Relaxed structures: SnSi7

Biaxial strain was applied to SnSi7 in the (0001) plane. Positive strain is tensile. The atoms and the rest of the lattice relaxed, so that the only stress is the imposed one.

SnSi7 (P3m1), -1% biaxial strain in the (0001) plane, relaxed in r2SCAN (VASP):
{"group": "P3m1", "cell": {"a": 3.891, "c": 13.038}, "sites": [["Si", "1a", 0, 0, 0.4121], ["Si", "1a", 0, 0, 0.5925], ["Si", "1a", 0, 0, 0.8926], ["Si", "1b", "1/3", "2/3", 0.1731], ["Si", "1b", "1/3", "2/3", 0.3533], ["Si", "1c", "2/3", "1/3", 0.6516], ["Si", "1c", "2/3", "1/3", 0.834], ["Sn", "1a", 0, 0, 0.0908]]}

SnSi7 (P3m1), -1% biaxial strain in the (0001) plane, relaxed in PBEsol (GPAW):
{"group": "P3m1", "cell": {"a": 3.884, "c": 13.025}, "sites": [["Si", "1a", 0, 0, 0.4125], ["Si", "1a", 0, 0, 0.5931], ["Si", "1a", 0, 0, 0.8919], ["Si", "1b", "1/3", "2/3", 0.1737], ["Si", "1b", "1/3", "2/3", 0.354], ["Si", "1c", "2/3", "1/3", 0.6515], ["Si", "1c", "2/3", "1/3", 0.8337], ["Sn", "1a", 0, 0, 0.0897]]}

SnSi7 (P3m1), +1% biaxial strain in the (0001) plane, relaxed in r2SCAN (VASP):
{"group": "P3m1", "cell": {"a": 3.969, "c": 12.947}, "sites": [["Si", "1a", 0, 0, 0.4111], ["Si", "1a", 0, 0, 0.593], ["Si", "1a", 0, 0, 0.8924], ["Si", "1b", "1/3", "2/3", 0.1715], ["Si", "1b", "1/3", "2/3", 0.3536], ["Si", "1c", "2/3", "1/3", 0.6509], ["Si", "1c", "2/3", "1/3", 0.835], ["Sn", "1a", 0, 0, 0.0925]]}

SnSi7 (P3m1), +1% biaxial strain in the (0001) plane, relaxed in PBEsol (GPAW):
{"group": "P3m1", "cell": {"a": 3.963, "c": 12.917}, "sites": [["Si", "1a", 0, 0, 0.4113], ["Si", "1a", 0, 0, 0.5936], ["Si", "1a", 0, 0, 0.8917], ["Si", "1b", "1/3", "2/3", 0.1718], ["Si", "1b", "1/3", "2/3", 0.3543], ["Si", "1c", "2/3", "1/3", 0.6507], ["Si", "1c", "2/3", "1/3", 0.8349], ["Sn", "1a", 0, 0, 0.0916]]}

SnSi7 (P3m1), +2% biaxial strain in the (0001) plane, relaxed in r2SCAN (VASP):
{"group": "P3m1", "cell": {"a": 4.008, "c": 12.907}, "sites": [["Si", "1a", 0, 0, 0.4107], ["Si", "1a", 0, 0, 0.5932], ["Si", "1a", 0, 0, 0.8923], ["Si", "1b", "1/3", "2/3", 0.1707], ["Si", "1b", "1/3", "2/3", 0.3537], ["Si", "1c", "2/3", "1/3", 0.6506], ["Si", "1c", "2/3", "1/3", 0.8355], ["Sn", "1a", 0, 0, 0.0932]]}

SnSi7 (P3m1), +2% biaxial strain in the (0001) plane, other dimensions held, relaxed in r2SCAN (VASP):
{"group": "P3m1", "cell": {"a": 4.008, "c": 12.99}, "sites": [["Si", "1a", 0, 0, 0.4109], ["Si", "1a", 0, 0, 0.593], ["Si", "1a", 0, 0, 0.8925], ["Si", "1b", "1/3", "2/3", 0.171], ["Si", "1b", "1/3", "2/3", 0.3535], ["Si", "1c", "2/3", "1/3", 0.6508], ["Si", "1c", "2/3", "1/3", 0.8352], ["Sn", "1a", 0, 0, 0.0931]]}
